Computed properties of Ag3Sn2Sb (P4/mmm)

Ag3Sn2Sb was modelled from Cu3In2Sb (Cmmm; itself made from In by substitution) by replacing In by Sn, then replacing Cu by Ag.

Method
r2SCAN: meta-GGA DFT (VASP), gave the structure
PBEsol: plane-wave DFT (VASP), relaxed for itself
PET-OMat-S: machine-learned potential, relaxed for itself
TM: meta-GGA DFT (VASP), at the r2SCAN geometry

Computing times, on virtual CPUs of a shared AMD EPYC server
Method | k-points | One run
r2SCAN (VASP) | 12×12×3 | 3.6 min on 2 CPUs
PBEsol (VASP) | 12×12×3 | 1.9 min on 1 CPU
rSCAN (VASP) | 12×12×3 | 8.3 min on 2 CPUs
TM (VASP) | 12×12×3 | 4.4 min on 2 CPUs
HSE06 (VASP) | 12×12×4 | 48 min on 16 CPUs
PET-OMat-S | n/a | under 1 s on 1 CPU
One run is the wall time to compute the 6-atom cell from scratch, at fixed geometry with those k-points, plus any analysis of its bands, orbitals and charges, which differs between methods. HSE06 (VASP) takes its exact exchange from every second k-point along each axis.

A machine-learned potential finds that this structure, once disturbed, distorts and gains at least 11 meV per atom. Optical values are for the mean permittivity over polarisations, from direct transitions, broadened by 0.1 eV or more, and lack excitons, local fields and phonons. They have a k-mesh of their own (22×22×6), which can leave them a few per cent off. Free electrons have Gaussian fillings of 0.2 eV here, and an assumed damping of 0.1 eV. In tests on known metals, the reflectance of orange or red light was typically 5 points off, but up to 30 in coloured ones such as copper and gold. In tests on known crystals, the index and extinction at 193 nm were typically 0.1 off, and at times 0.6. TM is Tao and Mo's meta-GGA, which comes from an expansion of the density matrix.

Structure
The crystal is tetragonal (P4/mmm). Its primitive cell in extended XYZ format, in Å:
6
Lattice="2.2546 -2.2546 0 2.2546 2.2546 0 0 0 12.9975" pbc="T T T"
Ag 2.255 0 8.721
Ag 2.255 0 4.277
Ag 2.255 0 0
Sn 0 0 10.861
Sn 0 0 2.137
Sb 0 0 6.499

Stability
At 0 K, PET-OMat-S finds a vibration that is very soft or unstable. In r2SCAN it is unstable against its elements.

Properties
Property | r2SCAN | PBEsol | PET-OMat-S | TM
Formation energy (eV/atom) | 0.184 | 0.078 | 0.090 | n/a
Volume per atom (Å³) | 22.02 | 21.20 | 22.59 | n/a
Reflectance at 589 nm (%) | 72.3 | 77.2 | n/a | 75.1
Refractive index at 589 nm | 2.10 | 1.79 | n/a | 1.90
Extinction coefficient at 193 nm | 1.95 | 1.94 | n/a | 1.86
Bulk modulus (GPa) | n/a | n/a | 59 | n/a

It has no band gap in r2SCAN. It has none in HSE06 either. VdW-DF2 in the program VASP disagrees on the volume per atom, giving 25.84 Å³.